Relaxed structures: ScN

One point defect at a time was put into ScN: N vacancy; Sc vacancy; H interstitial. The perfect cell has 32 atoms. Its lattice was held, and the atoms relaxed.

A neutral H interstitial in ScN (Fm-3m), 32-atom cell, relaxed in PBE (Quantum ESPRESSO):
{"group": "R3m", "cell": {"a": 12.758, "c": 7.812}, "sites": [["H", "3a", 0, 0, 0.8789], ["N", "3a", 0, 0, 0.7456], ["N", "9b", 0.0832, 0.1663, 0.4182], ["N", "9b", 0.1658, 0.0829, 0.0816], ["N", "9b", 0.1673, 0.3346, 0.0843], ["N", "18c", 0.0005, 0.2507, 0.7511], ["Sc", "3a", 0, 0, 0.2476], ["Sc", "9b", 0.089, 0.1781, 0.9202], ["Sc", "9b", 0.1672, 0.3343, 0.5839], ["Sc", "9b", 0.1687, 0.0844, 0.5824], ["Sc", "18c", 0.0011, 0.2499, 0.2514]]}
